Relaxed structures: WMo3S3Te5

In WMo3S3Te5, one S atom in 6 (site 3 of 3) was replaced by F, P or Cl. All runs used one cell of 24 atoms, in which the atoms and the lattice relaxed.

WMo3S3Te5 (P1), relaxed in r2SCAN+rVV10:
24
Lattice="1.3198 -3.4023 -5.7132 -1.3195 -3.4023 5.7132 -12.8569 1.7017 -5.4157" pbc="T T T"
Te -10.473 -1.701 -9.202
Mo -9.119 -1.701 -6.827
S -10.746 -3.402 -6.263
S -10.746 0.001 -6.263
Te -7.447 -3.402 -5.521
S -3.765 -1.701 -5.543
Mo -2.479 -3.402 -4.355
W -9.761 -3.402 -4.096
W -9.761 0.001 -4.096
Te -11.793 -1.701 -3.489
Te -4.695 -3.402 -2.769
Te -4.695 0 -2.769
Te -8.23 -5.103 -2.66
Te -8.23 -1.7 -2.66
Te -1.155 -3.402 -1.953
Mo -3.177 -5.104 -1.3
Mo -3.177 -1.701 -1.3
Mo -10.439 -1.7 -1.114
Te -8.767 -3.402 0.192
S -5.085 -1.701 0.17
S -2.132 -5.103 0.856
S -2.132 -1.701 0.856
Mo -3.799 -3.402 1.358
Te -2.475 -3.402 3.76

WMo3S3Te5 (started in P1), relaxed in rVV10 (doubtful: it relaxed to a cell whose proportions differ from the given one's by over 8%):
{"group": "Cm", "cell": {"a": 27.903, "b": 3.456, "c": 5.95, "beta": 99.76}, "sites": [["Mo", "2a", 0.123, 0.5, 0.0078], ["Mo", "2a", 0.1234, 0, 0.4726], ["Mo", "2a", 0.3794, 0.5, 0.523], ["S", "2a", 0.0677, 0.5, 0.2818], ["S", "2a", 0.1794, 0.5, 0.3696], ["S", "2a", 0.433, 0, 0.7211], ["Te", "2a", 0.0556, 0, 0.7675], ["Te", "2a", 0.1898, 0, 0.8749], ["Te", "2a", 0.3081, 0, 0.6183], ["Te", "2a", 0.3127, 0.5, 0.1279], ["Te", "2a", 0.448, 0.5, 0.2345], ["W", "2a", 0.3798, 0, 0.0009]]}

F substituting for S (site 3 of 3) in WMo3S3Te5 (P1), 1 in 6, spin-polarized, relaxed in r2SCAN+rVV10:
24
Lattice="1.3848 -3.3984 -5.66 -1.3939 -3.4225 5.6725 -12.8343 1.6977 -5.2059" pbc="T T T"
Te -10.386 -1.712 -9.13
Mo -9.095 -1.711 -6.702
S -10.711 -3.403 -6.189
F -10.598 -0.305 -5.987
Te -7.386 -3.333 -5.396
S -3.716 -1.691 -5.399
Mo -2.455 -3.397 -4.19
W -9.765 -0.065 -4.053
W -9.769 -3.391 -4.018
Te -11.826 -1.736 -3.403
Te -4.681 0.01 -2.652
Te -8.292 -5.147 -2.589
Te -4.686 -3.409 -2.637
Te -8.183 -1.674 -2.608
Te -1.148 -3.4 -1.784
Mo -3.176 -5.113 -1.162
Mo -3.183 -1.7 -1.168
Mo -10.377 -1.576 -1.099
Te -8.853 -3.364 0.211
S -5.112 -1.703 0.271
S -2.173 -5.118 1.007
S -2.173 -1.704 0.999
Mo -3.84 -3.411 1.475
Te -2.536 -3.426 3.882

F substituting for S (site 3 of 3) in WMo3S3Te5 (P1), 1 in 6, spin-polarized, relaxed in rVV10 (doubtful: it relaxed to a cell whose proportions differ from the given one's by over 8%):
24
Lattice="1.4148 -3.4514 -5.7385 -1.4226 -3.4787 5.7532 -12.8172 1.7292 -5.2088" pbc="T T T"
Te -10.384 -1.734 -9.215
Mo -9.079 -1.738 -6.742
S -10.713 -3.459 -6.227
F -10.615 -0.309 -6.028
S -3.707 -1.716 -5.458
Te -7.332 -3.382 -5.42
Mo -2.43 -3.449 -4.232
W -9.76 -0.063 -4.065
W -9.759 -3.435 -4.027
Te -11.855 -1.761 -3.395
Te -4.696 -3.463 -2.655
Te -4.692 0.011 -2.671
Te -8.266 -5.224 -2.571
Te -8.156 -1.695 -2.584
Te -1.099 -3.452 -1.784
Mo -3.162 -5.193 -1.153
Mo -3.172 -1.726 -1.162
Mo -10.388 -1.602 -1.054
Te -8.832 -3.417 0.267
S -5.133 -1.729 0.292
S -2.154 -5.198 1.046
S -2.156 -1.73 1.036
Mo -3.844 -3.465 1.512
Te -2.517 -3.481 3.961

P substituting for S (site 3 of 3) in WMo3S3Te5 (P1), 1 in 6, relaxed in r2SCAN+rVV10:
24
Lattice="1.43 -3.4212 -5.7101 -1.4291 -3.4217 5.7105 -12.6252 1.7125 -5.0895" pbc="T T T"
Te -10.208 -1.708 -9.12
Mo -8.923 -1.712 -6.717
S -10.516 -3.42 -6.194
P -10.504 0.001 -6.195
Te -7.252 -3.42 -5.364
S -3.61 -1.71 -5.353
Mo -2.349 -3.42 -4.136
W -9.612 -3.421 -3.999
W -9.616 0.001 -3.992
Te -11.636 -1.712 -3.41
Te -4.586 -3.422 -2.573
Te -4.587 0.001 -2.574
Te -8.109 -5.122 -2.527
Te -8.11 -1.719 -2.528
Te -1.068 -3.414 -1.705
Mo -3.094 -5.131 -1.076
Mo -3.098 -1.71 -1.078
Mo -10.353 -1.707 -1.006
Te -8.704 -3.42 0.334
S -5.041 -1.71 0.358
S -2.118 -5.131 1.104
S -2.12 -1.71 1.103
Mo -3.78 -3.421 1.575
Te -2.498 -3.427 4.005

P substituting for S (site 3 of 3) in WMo3S3Te5 (P1), 1 in 6, relaxed in rVV10 (doubtful: it relaxed to a cell whose proportions differ from the given one's by over 8%):
24
Lattice="1.487 -3.4749 -5.7916 -1.4896 -3.4759 5.7914 -12.6576 1.7326 -5.04" pbc="T T T"
Te -10.198 -1.739 -9.209
Mo -8.91 -1.742 -6.756
S -10.526 -3.478 -6.241
P -10.512 -0.003 -6.24
Te -7.212 -3.48 -5.378
S -3.614 -1.738 -5.37
Mo -2.345 -3.476 -4.131
W -9.625 -3.48 -4.011
W -9.629 -0.004 -4.004
Te -11.686 -1.743 -3.417
Te -8.112 -5.209 -2.5
Te -4.623 -3.477 -2.55
Te -8.111 -1.752 -2.5
Te -4.622 0 -2.55
Te -1.058 -3.471 -1.653
Mo -3.119 -5.214 -1.016
Mo -10.399 -1.741 -0.964
Mo -3.12 -1.739 -1.017
Te -8.723 -3.48 0.403
S -5.104 -1.739 0.423
S -2.147 -5.215 1.2
S -2.148 -1.74 1.2
Mo -3.834 -3.477 1.66
Te -2.547 -3.484 4.138

Cl substituting for S (site 3 of 3) in WMo3S3Te5 (P1), 1 in 6, relaxed in r2SCAN+rVV10:
24
Lattice="1.2948 -3.4051 -5.7207 -1.295 -3.4056 5.7209 -12.8853 1.7027 -5.4889" pbc="T T T"
Te -10.465 -1.692 -9.229
Mo -9.163 -1.882 -6.795
S -10.954 -3.405 -6.326
Cl -10.79 0 -6.343
Te -7.332 -3.405 -5.556
S -3.788 -1.702 -5.569
Mo -2.5 -3.406 -4.387
W -9.737 -3.405 -4.28
W -9.768 0.001 -4.132
Te -11.76 -1.712 -3.509
Te -4.708 -3.407 -2.785
Te -4.715 0.001 -2.795
Te -8.269 -5.098 -2.707
Te -8.269 -1.712 -2.708
Te -1.176 -3.402 -1.99
Mo -3.183 -5.111 -1.326
Mo -3.193 -1.7 -1.325
Mo -10.458 -1.524 -1.075
Te -8.8 -3.405 0.104
S -5.087 -1.703 0.155
S -2.125 -5.109 0.826
S -2.126 -1.702 0.825
Mo -3.792 -3.405 1.334
Te -2.468 -3.41 3.73

Cl substituting for S (site 3 of 3) in WMo3S3Te5 (P1), 1 in 6, relaxed in rVV10 (doubtful: it relaxed to a cell whose proportions differ from the given one's by over 8%):
24
Lattice="1.3214 -3.4585 -5.8059 -1.3195 -3.4589 5.8066 -12.9017 1.7338 -5.5171" pbc="T T T"
Te -10.488 -1.716 -9.338
Mo -9.168 -1.918 -6.854
S -10.997 -3.455 -6.398
Cl -10.821 0.003 -6.416
Te -7.285 -3.455 -5.606
S -3.792 -1.728 -5.628
Mo -2.488 -3.459 -4.431
W -9.747 -3.456 -4.334
W -9.783 0.005 -4.171
Te -11.808 -1.736 -3.533
Te -4.731 -3.46 -2.802
Te -4.741 0.002 -2.815
Te -8.264 -5.173 -2.716
Te -8.265 -1.736 -2.717
Te -1.144 -3.453 -1.992
Mo -3.182 -5.191 -1.317
Mo -3.195 -1.725 -1.316
Mo -10.488 -1.533 -1.048
Te -8.795 -3.455 0.138
S -5.118 -1.73 0.182
S -2.115 -5.189 0.865
S -2.116 -1.727 0.864
Mo -3.805 -3.457 1.375
Te -2.461 -3.463 3.813
